WMoAs2Br2 (P3m1)

The starting structure is that of WS2 (P6_3/mmc), with S replaced by equal parts of As and Br and half of the W replaced by Mo in one ordered arrangement.

Method
r2SCAN+D3(BJ): meta-GGA DFT (VASP), gave the structure
G0W0@PBEsol: many-body GW (VASP), at the r2SCAN+D3(BJ) geometry
rev-vdW-DF2: plane-wave DFT (VASP), relaxed for itself

Computing times, on virtual CPUs of a shared AMD EPYC server
Method | k-points | One run
r2SCAN+D3(BJ) (VASP) | 10×10×2 | not given
r2SCAN+D3(BJ) (GPAW) | 10×10×2 | 4 min on 2 CPUs
rev-vdW-DF2 (VASP) | 10×10×2 | not given
TASK (VASP) | 10×10×2 | not given
r2SCAN+rVV10 (VASP) | 10×10×2 | not given
HSE06+D3(BJ) (VASP) | 5×5×1 | not given
DSH (VASP) | 5×5×1 | not given
G0W0@PBEsol (VASP) | 6×6×1 | not given
evGW0@PBEsol (VASP) | 6×6×1 | not given
PBEsol+DMFT (w2dynamics) | 14×14×4 | not given
One run is the wall time to compute the 6-atom cell from scratch, at fixed geometry with those k-points, plus any analysis of its bands, orbitals and charges, which differs between methods. One run of DSH (VASP) leaves out the run for its permittivity. DMFT's k-points and times are for primitive cells, which can have fewer atoms, and one run covers its bands and all the iterations of its loop.

The G0W0@PBEsol gap is rough, as its basis and k-mesh aren't fully converged. Spin-orbit coupling is left out of the properties listed below, though the crystal holds W. The formation energy's elemental references include the Br2 molecule.

Structure
The crystal is trigonal (P3m1). Its primitive cell in extended XYZ format, in Å:
6
Lattice="-1.6385 -2.838 0 3.277 0 0 0 0 13.1845" pbc="T T T"
As 1.638 -0.946 11.614
As 0 -1.892 5.033
Br 1.638 -0.946 8.137
Br 0 -1.892 1.541
Mo 0 -1.892 9.899
W 1.638 -0.946 3.329

Properties
Property | r2SCAN+D3(BJ) | G0W0@PBEsol | rev-vdW-DF2
Band gap (eV) | 0.65 | 0.83 | 0.50
Formation energy (eV/atom) | −0.214 | n/a | −0.199
Volume per atom (Å³) | 20.44 | n/a | 20.42
Harmonic-mean electron mass (m_e) | 0.504 | n/a | 0.457

In r2SCAN+D3(BJ) the gap is indirect; the valence edge is mainly W d and Mo d; the conduction edge is mainly Mo d and W d. The self-consistent evGW0@PBEsol in the program VASP gives a band gap of 0.88 eV. The hybrid HSE06+D3(BJ) in the program VASP disagrees on the band gap, giving 1.07 eV. Dynamical mean-field theory (PBEsol+DMFT in w2dynamics; U = 3.7 eV and J = 0.53 eV on Mo d; a static U of 2 eV on As p and 3 eV on Br p) describes the paramagnet at 600 K. Such results depend on U and J, and a gap is typically 0.6 eV off. The paramagnet is an insulator, whose states are 27% Mo d just below the gap and 58% just above. It has a gap of about 0.5 eV and no large unscreened d moment.

Stability
At 0 K, the machine-learned potential PET-MAD-S 1.6+D3(BJ) finds no imaginary vibration in a supercell of 24 atoms.